Relaxed structures: SnGeP4O14

The amount of Si in SnGeP4O14 was varied, by putting it in place of one P atom (site 3 of 4) in cells of 40 and 20 atoms. In each cell the atoms and the lattice relaxed.

SnGeP4O14 (P1), relaxed in PBE:
20
Lattice="5.0088 -0.0311 -0.0291 0.1185 6.7923 0.0742 0.1473 3.0993 7.8704" pbc="T T T"
O 3.415 5.685 0.203
P 1.26 1.258 1.205
O 4.784 0.974 1.447
O 1.456 2.817 1.475
O 0.622 5.043 1.962
Sn 3.908 6.093 2.124
O 2.277 7.318 2.281
P 1.482 3.958 2.599
O 2.955 4.371 2.688
O 0.951 3.43 3.946
O 4.335 6.453 4.085
O 2.411 5.301 5.329
P 3.852 5.838 5.399
O 2.845 2.582 5.611
Ge 1.361 3.763 5.802
O 4.827 4.826 6.008
O 0.415 9.028 6.328
O 3.814 7.061 6.428
P 3.956 8.652 6.617
O 1.821 4.153 7.619

Si substituting for P (site 3 of 4) in SnGeP4O14 (P1), 12.5% Si, spin-polarized, relaxed in PBE:
40
Lattice="-4.9346 6.9018 0.1281 -5.1175 -6.7995 -0.0522 0.0301 -3.7073 7.8411" pbc="T T T"
O -1.761 -1.152 0.165
O -6.771 -1.026 0.218
P -3.851 -5.546 1.146
O -5.335 -5.877 1.305
P -3.752 1.298 1.256
O -3.739 -3.991 1.486
O -5.242 1.041 1.511
O -3.542 2.846 1.585
O -4.557 -1.749 1.958
O -4.456 5.054 2.027
Sn -1.229 -0.711 2.068
Sn -6.257 -0.618 2.132
O -2.862 0.527 2.23
O -7.896 0.616 2.28
P -8.677 -2.789 2.633
P -3.694 -2.835 2.596
O -2.219 -2.421 2.668
O -7.218 -2.331 2.71
O -5.87 -7.079 3.906
O -4.218 -3.362 3.947
O -4.069 3.489 4.041
O -5.81 -0.229 4.085
O -2.772 -1.5 5.309
O -7.721 -1.39 5.325
Si -1.269 -0.886 5.366
P -6.29 -0.833 5.409
O -2.307 -4.199 5.63
O -7.32 -4.082 5.679
Ge -3.776 -2.959 5.795
O -5.31 -8.727 5.918
Ge -8.789 -2.912 5.862
O -5.317 -1.832 6.037
O -6.434 -6.371 6.319
O -4.862 -4.427 6.328
O -6.34 0.395 6.428
O -4.77 2.366 6.41
P -6.328 -4.835 6.597
P -6.239 1.983 6.675
O -3.305 -2.566 7.635
O -8.266 -2.481 7.668

Si substituting for P (site 3 of 4) in SnGeP4O14 (P1), 25% Si, spin-polarized, relaxed in PBE:
20
Lattice="5.0291 -0.0369 -0.02 0.1129 6.9429 0.0637 0.16 3.1552 7.9509" pbc="T T T"
O 4.757 0.564 1.281
P 1.205 1.005 1.369
O 0.452 4.513 1.76
Sn 3.886 5.785 1.907
O 2.161 6.884 2.132
O 1.25 2.221 2.413
O 2.849 4.105 2.5
P 1.37 3.779 2.744
O 4.384 6.143 3.792
O 0.961 3.91 4.214
Si 4.002 6.25 5.34
O 2.467 5.742 5.576
O 4.086 7.878 5.618
O 2.925 3.16 5.83
Ge 1.416 4.295 6.091
O 5.049 5.454 6.302
P 4.038 9.136 6.548
O 0.332 2.796 6.556
O 1.915 4.588 7.949
O 3.564 8.617 7.912
